Relaxed structures: LaYCuO4

Biaxial strain was applied to LaYCuO4 in the (010) plane. Positive strain is tensile. Indices refer to the conventional cell of the ordered crystal (Aem2). The atoms and the rest of the lattice relaxed, so that the only stress is the imposed one.

LaYCuO4 (Aem2), -2.4% biaxial strain in the (010) plane, relaxed in PBE (VASP):
{"group": "Aem2", "cell": {"a": 5.475, "b": 5.374, "c": 12.348}, "sites": [["Cu", "4c", 0.2468, 0.25, 0.746], ["La", "4c", 0.2386, 0.25, 0.3935], ["O", "4a", 0, 0, 0.2218], ["O", "4b", 0.5, 0, 0.2615], ["O", "4c", 0.1809, 0.25, 0.9445], ["O", "4c", 0.3385, 0.25, 0.5672], ["Y", "4c", 0.2731, 0.25, 0.1155]]}

LaYCuO4 (Aem2), -1.2% biaxial strain in the (010) plane, relaxed in PBE (VASP):
{"group": "Aem2", "cell": {"a": 5.542, "b": 5.308, "c": 12.5}, "sites": [["Cu", "4c", 0.247, 0.25, 0.7451], ["La", "4c", 0.2373, 0.25, 0.3943], ["O", "4a", 0, 0, 0.221], ["O", "4b", 0.5, 0, 0.2622], ["O", "4c", 0.1767, 0.25, 0.9458], ["O", "4c", 0.3419, 0.25, 0.5665], ["Y", "4c", 0.2743, 0.25, 0.1151]]}

LaYCuO4 (Aem2), +1.2% biaxial strain in the (010) plane, relaxed in PBE (VASP):
{"group": "Aem2", "cell": {"a": 5.677, "b": 5.193, "c": 12.803}, "sites": [["Cu", "4c", 0.2473, 0.25, 0.7437], ["La", "4c", 0.2356, 0.25, 0.396], ["O", "4a", 0, 0, 0.2189], ["O", "4b", 0.5, 0, 0.2636], ["O", "4c", 0.1697, 0.25, 0.9481], ["O", "4c", 0.3477, 0.25, 0.5652], ["Y", "4c", 0.2762, 0.25, 0.1144]]}

LaYCuO4 (Aem2), +2.4% biaxial strain in the (010) plane, relaxed in PBE (VASP):
{"group": "Aem2", "cell": {"a": 5.744, "b": 5.14, "c": 12.955}, "sites": [["Cu", "4c", 0.2474, 0.25, 0.7431], ["La", "4c", 0.2351, 0.25, 0.3971], ["O", "4a", 0, 0, 0.2174], ["O", "4b", 0.5, 0, 0.2643], ["O", "4c", 0.1666, 0.25, 0.9492], ["O", "4c", 0.3503, 0.25, 0.5647], ["Y", "4c", 0.2767, 0.25, 0.1141]]}

LaYCuO4 (Aem2), +2.4% biaxial strain in the (010) plane, other dimensions held, relaxed in PBE (VASP):
{"group": "Aem2", "cell": {"a": 5.744, "b": 5.249, "c": 12.955}, "sites": [["Cu", "4c", 0.2478, 0.25, 0.7423], ["La", "4c", 0.2343, 0.25, 0.3976], ["O", "4a", 0, 0, 0.2175], ["O", "4b", 0.5, 0, 0.2638], ["O", "4c", 0.1638, 0.25, 0.9502], ["O", "4c", 0.3525, 0.25, 0.564], ["Y", "4c", 0.2763, 0.25, 0.1147]]}
